Relaxed structures: V2Mn

Films of V2Mn with (0001) faces were cut to different thicknesses. Each has the bulk's composition, and bare surfaces. Indices refer to the conventional cell of the ordered crystal (P-3m1). On the cubic axes of the simpler crystal in which V and Mn aren't told apart, (0001) is of the type {111}. The in-plane lattice was held at the bulk's, and all atoms relaxed.

The (0001) surface of V2Mn (P-3m1), 5.2 Å film, relaxed in PBE (GPAW) (doubtful):
6
Lattice="4.0626 0 0 -2.0313 3.5183 0 0 0 17.2825" pbc="T T F"
V 2.031 1.173 6.662
Mn 0 0 7.484
V 0 2.346 8.048
V 2.031 1.173 9.234
Mn 0 0 9.798
V 0 2.346 10.62

The (0001) surface of V2Mn (P-3m1), 7.8 Å film, relaxed in PBE (GPAW) (doubtful):
9
Lattice="4.0626 0 0 -2.0313 3.5183 0 0 0 19.878" pbc="T T F"
V 2.031 1.173 6.689
Mn 0 0 7.498
V 0 2.346 8.103
V 2.031 1.173 9.118
Mn 0 0 9.939
V 0 2.346 10.76
V 2.031 1.173 11.775
Mn 0 0 12.38
V 0 2.346 13.189

The (0001) surface of V2Mn (P-3m1), 10.4 Å film, relaxed in PBE (GPAW) (doubtful):
12
Lattice="4.0626 0 0 -2.0313 3.5183 0 0 0 22.4735" pbc="T T F"
V 2.031 1.173 6.661
Mn 0 0 7.494
V 0 2.346 8.09
V 2.031 1.173 9.115
Mn 0 0 9.925
V 0 2.346 10.776
V 2.031 1.173 11.698
Mn 0 0 12.549
V 0 2.346 13.359
V 2.031 1.173 14.384
Mn 0 0 14.979
V 0 2.346 15.812

The (0001) surface of V2Mn (P-3m1), 13.0 Å film, relaxed in PBE (GPAW) (doubtful):
15
Lattice="4.0626 0 0 -2.0313 3.5183 0 0 0 25.069" pbc="T T F"
V 2.031 1.173 6.654
Mn 0 0 7.478
V 0 2.346 8.078
V 2.031 1.173 9.105
Mn 0 0 9.916
V 0 2.346 10.777
V 2.031 1.173 11.69
Mn 0 0 12.535
V 0 2.346 13.379
V 2.031 1.173 14.292
Mn 0 0 15.153
V 0 2.346 15.964
V 2.031 1.173 16.991
Mn 0 0 17.591
V 0 2.346 18.415
